Relaxed structures from a DFT study of Y on Ga's site in Ga2O3 (R-3c)

They can include metastable forms and reference structures, such as a clean host or a free molecule. Learned potentials proposed many of the starting structures, and made any amorphous part.

A periodic cell (Ga31O48Y, charge +2), relaxed in DD-RSH-CAM:
80
Lattice="-4.9855 -8.6352 0 -9.971 0 0 -4.9855 -2.8784 -8.9624" pbc="T T T"
Ga -14.937 -8.563 -8.662
Ga -9.979 -8.551 -8.712
Ga -7.546 -4.35 -8.733
Ga -12.237 -4.249 -8.693
O -8.823 -9.873 -7.929
O -16.631 -8.614 -7.871
O -9.175 -7.024 -7.879
O -11.439 -5.772 -7.853
O -9.241 -4.456 -7.864
O -7.137 -2.724 -7.888
O -11.568 -2.632 -7.932
O -14.052 -9.964 -7.812
O -11.69 -8.758 -7.811
O -14.186 -6.925 -7.804
O -6.414 -5.658 -7.784
Y -5.164 -2.787 -7.35
O -13.536 -4.205 -7.172
Ga -12.433 -7.184 -6.997
Ga -7.468 -7.119 -7.011
Ga -9.919 -2.868 -7.024
Ga -17.302 -9.932 -6.618
Ga -12.573 -10.033 -6.398
Ga -9.973 -5.771 -6.445
Ga -14.968 -5.841 -6.248
O -13.27 -3.304 -6.087
O -15.741 -10.215 -5.59
O -10.788 -10.228 -5.587
O -8.221 -8.554 -5.621
O -13.27 -8.522 -5.552
O -10.947 -7.222 -5.608
O -8.243 -5.917 -5.607
O -10.715 -4.229 -5.592
O -8.502 -2.883 -5.573
O -15.963 -7.243 -5.534
O -13.222 -6 -5.505
O -5.785 -4.237 -5.534
Ga -9.969 -8.668 -4.829
Ga -7.549 -4.364 -4.755
Ga -14.985 -8.685 -4.716
Ga -12.398 -4.46 -4.735
Ga -12.488 -7.265 -4.158
Ga -7.49 -7.233 -4.168
Ga -9.992 -2.904 -4.198
Ga -5.169 -2.942 -4.157
O -4.276 -1.4 -3.508
O -9.232 -7.363 -3.389
O -11.716 -5.658 -3.353
O -4.022 -4.295 -3.439
O -11.739 -3.001 -3.385
O -11.517 -8.668 -3.326
O -6.523 -8.68 -3.312
O -14.23 -7.358 -3.3
O -6.744 -5.664 -3.319
O -9.017 -4.34 -3.346
O -6.821 -3.03 -3.313
O -9.265 -1.34 -3.306
Ga -9.975 -5.788 -2.553
Ga -4.983 -5.747 -2.562
Ga -2.624 -1.441 -2.647
Ga -7.537 -1.445 -2.503
Ga -10.02 -8.609 -1.984
Ga -12.464 -4.302 -1.991
Ga -14.98 -8.632 -1.923
Ga -7.494 -4.315 -1.923
O -8.279 -8.792 -1.229
O -10.73 -7.031 -1.173
O -13.458 -5.71 -1.207
O -3.213 -2.728 -1.162
O -5.933 -1.46 -1.157
O -8.479 -5.73 -1.095
O -10.743 -4.441 -1.148
O -5.732 -4.44 -1.144
O -13.224 -8.769 -1.036
O -5.757 -7.111 -1.005
O -8.233 -2.72 -1.032
O -10.785 -1.336 -0.809
Ga -12.453 -7.123 -0.401
Ga -7.563 -7.204 -0.312
Ga -9.991 -2.962 -0.345
Ga -4.958 -2.888 -0.301

A periodic cell (Ga31O48Y), relaxed in DD-RSH-CAM:
80
Lattice="-4.9855 -8.6352 0 -9.971 0 0 -4.9855 -2.8784 -8.9624" pbc="T T T"
Ga -14.958 -8.634 -8.661
Ga -9.977 -8.564 -8.703
Ga -7.539 -4.355 -8.703
Ga -12.401 -4.347 -8.704
O -8.865 -9.859 -7.888
O -9.201 -7.029 -7.851
O -11.463 -5.786 -7.853
O -14.076 -4.663 -7.887
O -9.253 -4.446 -7.851
O -6.974 -2.742 -7.888
O -14.033 -10.054 -7.822
O -11.697 -8.776 -7.833
O -16.65 -8.722 -7.822
O -14.192 -7.121 -7.822
O -6.49 -5.737 -7.834
O -11.729 -2.747 -7.833
Y -4.988 -2.88 -7.197
Ga -12.455 -7.206 -7.016
Ga -7.474 -7.179 -7.015
Ga -9.988 -2.879 -7.015
Ga -12.53 -10.058 -6.408
Ga -17.406 -10.025 -6.409
Ga -14.939 -5.82 -6.408
Ga -9.973 -5.755 -6.43
O -15.701 -10.201 -5.581
O -13.233 -8.497 -5.581
O -8.236 -8.49 -5.584
O -15.943 -7.209 -5.58
O -10.951 -7.195 -5.601
O -13.207 -5.897 -5.583
O -8.236 -5.885 -5.602
O -10.732 -4.191 -5.602
O -8.477 -2.886 -5.583
O -10.797 -10.171 -5.544
O -5.739 -4.264 -5.545
O -13.385 -2.836 -5.544
Ga -14.958 -8.635 -4.757
Ga -9.985 -8.63 -4.77
Ga -12.456 -4.309 -4.769
Ga -7.478 -4.329 -4.769
Ga -12.465 -7.185 -4.182
Ga -7.488 -7.198 -4.183
Ga -9.965 -2.882 -4.183
Ga -4.987 -2.876 -4.201
O -6.498 -8.634 -3.351
O -9.228 -7.317 -3.367
O -11.699 -5.615 -3.367
O -8.99 -4.33 -3.368
O -3.995 -4.303 -3.369
O -6.717 -3.021 -3.368
O -9.217 -1.304 -3.35
O -4.247 -1.303 -3.368
O -11.506 -8.622 -3.331
O -14.202 -7.323 -3.35
O -6.723 -5.649 -3.33
O -11.687 -2.99 -3.329
Ga -9.973 -5.755 -2.532
Ga -4.966 -5.747 -2.547
Ga -7.484 -1.459 -2.548
Ga -2.511 -1.423 -2.547
Ga -14.958 -8.634 -1.953
Ga -9.994 -8.628 -1.965
Ga -12.449 -4.302 -1.964
Ga -7.475 -4.338 -1.965
O -8.267 -8.772 -1.169
O -13.436 -5.726 -1.167
O -8.217 -2.774 -1.17
O -13.245 -8.76 -1.072
O -10.736 -7.062 -1.122
O -5.738 -7.092 -1.071
O -8.463 -5.765 -1.121
O -10.719 -4.445 -1.122
O -5.734 -4.448 -1.129
O -3.256 -2.743 -1.128
O -10.935 -1.42 -1.07
O -5.971 -1.447 -1.128
Ga -12.459 -7.154 -0.301
Ga -7.519 -7.21 -0.301
Ga -9.939 -2.904 -0.301
Ga -4.987 -2.878 -0.296

A periodic cell (Ga31O48Y, charge +1, net moment 1 μB), relaxed in DD-RSH-CAM:
80
Lattice="-4.9855 -8.6352 0 -9.971 0 0 -4.9855 -2.8784 -8.9624" pbc="T T T"
Ga -14.866 -8.638 -8.762
Ga -9.954 -8.548 -8.717
Ga -12.401 -4.378 -8.694
Ga -7.538 -4.356 -8.7
O -8.709 -9.787 -7.903
O -11.47 -5.803 -7.851
O -14.092 -4.657 -7.888
O -6.968 -2.749 -7.874
O -14.035 -10.048 -7.836
O -11.672 -8.785 -7.838
O -14.198 -7.135 -7.838
O -9.204 -7.021 -7.84
O -6.507 -5.732 -7.819
O -9.259 -4.449 -7.849
O -11.735 -2.74 -7.848
O -16.558 -8.611 -7.631
Y -4.956 -2.823 -7.244
Ga -12.463 -7.226 -7.015
Ga -9.994 -2.874 -7.036
Ga -7.547 -7.052 -6.918
Ga -12.527 -10.07 -6.408
Ga -14.943 -5.799 -6.421
Ga -10.02 -5.739 -6.426
Ga -17.425 -10.049 -6.322
O -15.708 -10.188 -5.583
O -10.784 -10.167 -5.558
O -13.23 -8.504 -5.588
O -8.244 -8.475 -5.556
O -15.95 -7.204 -5.586
O -10.96 -7.195 -5.59
O -13.215 -5.904 -5.592
O -8.276 -5.865 -5.566
O -10.753 -4.174 -5.608
O -5.745 -4.241 -5.573
O -8.49 -2.882 -5.59
O -13.4 -2.847 -5.547
Ga -14.951 -8.628 -4.759
Ga -9.997 -8.628 -4.757
Ga -12.468 -4.326 -4.77
Ga -7.477 -4.307 -4.778
Ga -12.466 -7.194 -4.194
Ga -9.974 -2.882 -4.19
Ga -4.993 -2.88 -4.216
Ga -7.493 -7.207 -4.139
O -14.204 -7.331 -3.351
O -11.703 -5.622 -3.373
O -8.988 -4.324 -3.371
O -3.993 -4.306 -3.383
O -6.718 -3.029 -3.38
O -9.223 -1.311 -3.359
O -4.254 -1.309 -3.37
O -11.517 -8.624 -3.312
O -6.504 -8.644 -3.339
O -9.242 -7.323 -3.346
O -6.712 -5.656 -3.328
O -11.692 -2.997 -3.328
Ga -9.975 -5.743 -2.58
Ga -4.95 -5.744 -2.569
Ga -7.491 -1.485 -2.559
Ga -2.527 -1.44 -2.539
Ga -14.992 -8.663 -1.974
Ga -9.993 -8.64 -1.961
Ga -12.442 -4.3 -1.971
Ga -7.461 -4.348 -1.971
O -8.269 -8.777 -1.164
O -13.409 -5.743 -1.18
O -8.214 -2.796 -1.17
O -13.286 -8.821 -1.086
O -10.758 -7.057 -1.089
O -8.437 -5.795 -1.148
O -10.712 -4.466 -1.115
O -5.714 -4.458 -1.135
O -3.258 -2.754 -1.127
O -5.982 -1.451 -1.125
O -10.948 -1.44 -1.068
O -5.698 -7.123 -1.027
Ga -12.506 -7.277 -0.438
Ga -7.486 -7.231 -0.299
Ga -9.941 -2.906 -0.306
Ga -4.983 -2.873 -0.299

A periodic cell (Ga31O48Y, charge +1, net moment 1 μB), relaxed in HSE06:
80
Lattice="-4.9855 -8.6352 0 -9.971 0 0 -4.9855 -2.8784 -8.9624" pbc="T T T"
Ga -14.98 -8.581 -8.745
Ga -9.958 -8.552 -8.687
Ga -7.562 -4.357 -8.717
Ga -12.396 -4.348 -8.696
O -8.864 -9.875 -7.884
O -9.18 -7.032 -7.85
O -14.069 -4.66 -7.867
O -7.136 -2.652 -7.897
O -11.704 -8.792 -7.845
O -16.628 -8.732 -7.833
O -14.195 -7.133 -7.829
O -11.457 -5.796 -7.85
O -6.493 -5.715 -7.836
O -9.256 -4.461 -7.845
O -11.722 -2.764 -7.824
O -14.138 -10.047 -7.647
Y -5.067 -2.882 -7.264
Ga -12.456 -7.217 -7.037
Ga -7.451 -7.181 -7.019
Ga -10.043 -2.991 -6.94
Ga -17.42 -10.045 -6.419
Ga -14.928 -5.81 -6.4
Ga -9.962 -5.802 -6.422
Ga -12.511 -10.056 -6.314
O -15.697 -10.205 -5.586
O -10.78 -10.181 -5.553
O -13.237 -8.498 -5.574
O -8.222 -8.497 -5.593
O -15.936 -7.204 -5.585
O -10.951 -7.221 -5.607
O -13.199 -5.907 -5.589
O -8.23 -5.895 -5.591
O -5.748 -4.253 -5.563
O -10.725 -4.228 -5.574
O -13.408 -2.856 -5.586
O -8.478 -2.902 -5.553
Ga -14.965 -8.629 -4.76
Ga -9.963 -8.635 -4.776
Ga -12.473 -4.314 -4.787
Ga -7.472 -4.343 -4.76
Ga -12.458 -7.192 -4.182
Ga -7.48 -7.199 -4.188
Ga -4.982 -2.884 -4.217
Ga -9.951 -2.887 -4.14
O -14.193 -7.328 -3.354
O -9.22 -7.322 -3.372
O -11.702 -5.616 -3.372
O -3.988 -4.302 -3.38
O -6.707 -3.027 -3.368
O -4.245 -1.306 -3.385
O -11.499 -8.626 -3.33
O -6.49 -8.634 -3.349
O -6.714 -5.661 -3.312
O -8.979 -4.341 -3.346
O -11.684 -2.98 -3.331
O -9.205 -1.31 -3.34
Ga -9.981 -5.766 -2.579
Ga -4.942 -5.744 -2.56
Ga -2.521 -1.416 -2.573
Ga -7.462 -1.466 -2.542
Ga -14.917 -8.652 -1.968
Ga -9.996 -8.626 -1.968
Ga -12.443 -4.291 -1.966
Ga -7.466 -4.333 -1.956
O -8.263 -8.745 -1.179
O -13.418 -5.718 -1.166
O -8.211 -2.773 -1.162
O -13.222 -8.762 -1.067
O -10.718 -7.051 -1.118
O -5.667 -7.103 -1.076
O -8.454 -5.784 -1.095
O -5.727 -4.457 -1.127
O -10.706 -4.419 -1.14
O -3.256 -2.728 -1.141
O -5.956 -1.446 -1.131
O -10.926 -1.375 -1.023
Ga -7.406 -7.187 -0.434
Ga -12.452 -7.158 -0.311
Ga -9.938 -2.875 -0.3
Ga -4.992 -2.882 -0.306
